Relaxed structures: RbMnO2

In RbMnO2, one O atom in 12 (site 4 of 6) was replaced by N, S or Cl. All runs used one cell of 24 atoms, in which the atoms and the lattice relaxed.

RbMnO2 (P-1), spin-polarized, not the ground state, relaxed in r2SCAN:
{"group": "P-1", "cell": {"a": 6.547, "b": 7.737, "c": 8.485, "alpha": 77.44, "beta": 88.7, "gamma": 78.82}, "sites": [["Mn", "2i", 0.4011, 0.6739, 0.05], ["Mn", "2i", 0.4032, 0.6774, 0.3828], ["Mn", "2i", 0.4156, 0.6787, 0.7154], ["O", "2i", 0.2122, 0.7625, 0.2017], ["O", "2i", 0.2273, 0.7689, 0.5373], ["O", "2i", 0.2283, 0.7768, 0.8636], ["O", "2i", 0.3898, 0.3822, 0.445], ["O", "2i", 0.3906, 0.3843, 0.1058], ["O", "2i", 0.3978, 0.3747, 0.7777], ["Rb", "2i", 0.0188, 0.4573, 0.2659], ["Rb", "2i", 0.1559, 0.1115, 0.6183], ["Rb", "2i", 0.1748, 0.1277, 0.0301]]}

RbMnO2 (P-1), spin-polarized, not the ground state, relaxed in PBEsol:
{"group": "P-1", "cell": {"a": 6.475, "b": 7.728, "c": 8.437, "alpha": 77.22, "beta": 88.59, "gamma": 78.51}, "sites": [["Mn", "2i", 0.399, 0.6735, 0.0495], ["Mn", "2i", 0.4012, 0.6772, 0.3822], ["Mn", "2i", 0.4144, 0.6778, 0.715], ["O", "2i", 0.2084, 0.7625, 0.2011], ["O", "2i", 0.2241, 0.7689, 0.5368], ["O", "2i", 0.2248, 0.7757, 0.8627], ["O", "2i", 0.3893, 0.3826, 0.4459], ["O", "2i", 0.3901, 0.3846, 0.1061], ["O", "2i", 0.3979, 0.3753, 0.7783], ["Rb", "2i", 0.0194, 0.458, 0.2663], ["Rb", "2i", 0.1599, 0.1086, 0.6185], ["Rb", "2i", 0.1786, 0.1258, 0.0327]]}

RbMnO2 (P-1), spin-polarized, not the ground state, relaxed in r2SCAN+rVV10:
{"group": "P-1", "cell": {"a": 6.514, "b": 7.622, "c": 8.463, "alpha": 77.62, "beta": 88.91, "gamma": 79.1}, "sites": [["Mn", "2i", 0.4015, 0.6752, 0.0505], ["Mn", "2i", 0.4035, 0.6789, 0.3831], ["Mn", "2i", 0.4165, 0.6805, 0.7158], ["O", "2i", 0.2117, 0.7638, 0.202], ["O", "2i", 0.2273, 0.7704, 0.5377], ["O", "2i", 0.2286, 0.7795, 0.8638], ["O", "2i", 0.3885, 0.3818, 0.4443], ["O", "2i", 0.3892, 0.384, 0.1048], ["O", "2i", 0.3964, 0.3739, 0.7769], ["Rb", "2i", 0.019, 0.4549, 0.2649], ["Rb", "2i", 0.1551, 0.1144, 0.6188], ["Rb", "2i", 0.1739, 0.1282, 0.0269]]}

N substituting for O (site 4 of 6) in RbMnO2 (P-1), 1 in 12, spin-polarized, not the ground state, relaxed in r2SCAN:
24
Lattice="6.5628 0.0151 0.0302 1.5277 7.5664 0.0073 0.2541 1.8816 8.2747" pbc="T T T"
Rb 1.368 1.012 0.244
Mn 3.681 5.201 0.439
O 3.181 3.129 0.887
O 5.435 1.923 1.151
O 2.617 6.097 1.745
O 4.961 5.176 1.872
Rb 0.847 3.926 2.134
Mn 4.375 2.987 2.385
Mn 3.737 5.692 3.236
Rb 6.989 7.435 3.181
N 3.289 3.931 3.677
O 5.497 2.589 3.86
O 2.827 6.792 4.451
O 5.099 5.74 4.596
Rb 1.313 2.004 5.093
Mn 4.559 3.638 5.126
Mn 3.959 6.496 5.947
Rb 7.466 5.491 6.083
O 3.397 4.354 6.48
O 5.756 3.314 6.637
O 2.917 7.528 7.17
O 5.183 6.382 7.416
Mn 4.689 4.262 7.89
Rb 6.991 8.46 8.046

N substituting for O (site 4 of 6) in RbMnO2 (P-1), 1 in 12, spin-polarized, not the ground state, relaxed in PBEsol:
24
Lattice="6.4901 0.0372 0.0326 1.5362 7.5482 0.0156 0.2608 1.8852 8.2249" pbc="T T T"
Rb 1.375 1.004 0.262
Mn 3.644 5.195 0.44
O 3.151 3.132 0.889
O 5.405 1.945 1.151
O 2.588 6.087 1.74
O 4.924 5.166 1.861
Rb 0.859 3.924 2.138
Mn 4.345 3.005 2.377
Mn 3.699 5.68 3.224
Rb 6.917 7.463 3.172
N 3.272 3.935 3.663
O 5.47 2.606 3.841
O 2.802 6.785 4.429
O 5.069 5.739 4.572
Rb 1.329 1.992 5.066
Mn 4.534 3.653 5.099
Mn 3.931 6.491 5.916
Rb 7.399 5.499 6.051
O 3.375 4.363 6.446
O 5.728 3.332 6.603
O 2.89 7.516 7.129
O 5.152 6.384 7.376
Mn 4.666 4.276 7.848
Rb 6.922 8.474 7.987

N substituting for O (site 4 of 6) in RbMnO2 (P-1), 1 in 12, spin-polarized, not the ground state, relaxed in r2SCAN+rVV10:
24
Lattice="6.5272 -0.0103 0.0217 1.4904 7.4594 0.0085 0.2349 1.859 8.2565" pbc="T T T"
Rb 1.351 0.993 0.22
Mn 3.645 5.127 0.437
O 3.14 3.07 0.875
O 5.389 1.857 1.142
O 2.577 6.017 1.739
O 4.922 5.095 1.87
Rb 0.82 3.852 2.123
Mn 4.325 2.916 2.374
Mn 3.694 5.614 3.226
Rb 6.922 7.29 3.165
N 3.238 3.856 3.663
O 5.452 2.524 3.843
O 2.787 6.711 4.438
O 5.053 5.649 4.587
Rb 1.295 2 5.085
Mn 4.509 3.561 5.109
Mn 3.915 6.411 5.932
Rb 7.4 5.413 6.07
O 3.341 4.276 6.456
O 5.705 3.243 6.615
O 2.868 7.436 7.152
O 5.131 6.283 7.403
Mn 4.631 4.18 7.865
Rb 6.921 8.322 8.052

S substituting for O (site 4 of 6) in RbMnO2 (P-1), 1 in 12, spin-polarized, not the ground state, relaxed in r2SCAN:
24
Lattice="6.6806 0.0969 0.0516 1.6532 7.8178 -0.0075 0.3131 1.9234 8.3601" pbc="T T T"
Rb 1.519 1.08 0.303
Mn 3.818 5.402 0.451
O 3.416 3.286 0.896
O 5.678 2.102 1.175
Rb 0.865 4.148 1.748
O 2.768 6.422 1.704
O 5.074 5.366 1.896
Mn 4.607 3.142 2.373
Mn 3.916 6.115 3.224
Rb 7.248 7.785 3.227
O 5.719 2.926 3.876
S 2.955 3.703 3.881
O 2.947 7.036 4.548
O 5.224 5.934 4.654
Rb 1.065 1.799 5.302
Mn 4.805 3.831 5.264
Mn 4.113 6.686 6.032
Rb 7.722 5.636 6.06
O 3.681 4.582 6.612
O 5.995 3.487 6.746
O 3.025 7.62 7.302
O 5.4 6.654 7.486
Mn 4.964 4.492 7.995
Rb 7.238 8.824 8.095

S substituting for O (site 4 of 6) in RbMnO2 (P-1), 1 in 12, spin-polarized, not the ground state, relaxed in PBEsol:
24
Lattice="6.6207 0.1576 0.1138 1.7078 7.863 0.1038 0.4046 2.0364 8.2786" pbc="T T T"
Rb 1.531 1.113 0.333
Mn 3.802 5.446 0.516
O 3.42 3.34 0.998
O 5.71 2.23 1.266
O 2.784 6.488 1.761
Rb 0.931 4.198 1.862
O 5.081 5.431 1.934
Mn 4.636 3.255 2.452
Mn 3.948 6.203 3.261
Rb 7.275 7.963 3.336
O 5.76 3.045 3.936
S 3.024 3.853 3.966
O 3.004 7.154 4.57
O 5.272 6.045 4.673
Rb 1.157 1.859 5.247
Mn 4.875 3.967 5.315
Mn 4.166 6.798 6.045
Rb 7.746 5.796 6.119
O 3.755 4.719 6.659
O 6.068 3.63 6.783
O 3.074 7.713 7.309
O 5.459 6.804 7.476
Mn 5.053 4.654 8.023
Rb 7.265 8.977 8.117

S substituting for O (site 4 of 6) in RbMnO2 (P-1), 1 in 12, spin-polarized, not the ground state, relaxed in HSE06:
24
Lattice="6.7206 0.1532 0.1394 1.7258 7.9722 0.0972 0.4395 2.0496 8.3263" pbc="T T T"
Rb 1.519 1.149 0.314
Mn 3.875 5.519 0.53
O 3.489 3.372 1.023
O 5.778 2.268 1.274
O 2.873 6.582 1.781
Rb 0.938 4.253 1.898
O 5.152 5.501 1.954
Mn 4.696 3.278 2.475
Mn 4.034 6.281 3.292
Rb 7.451 8.054 3.364
O 5.805 3.061 3.979
S 3.064 3.862 4.008
O 3.088 7.241 4.605
O 5.349 6.129 4.708
Rb 1.137 1.869 5.26
Mn 4.935 4.009 5.364
Mn 4.251 6.888 6.088
Rb 7.881 5.846 6.161
O 3.847 4.772 6.714
O 6.142 3.668 6.83
O 3.187 7.834 7.361
O 5.555 6.902 7.517
Mn 5.146 4.712 8.077
Rb 7.438 9.049 8.177
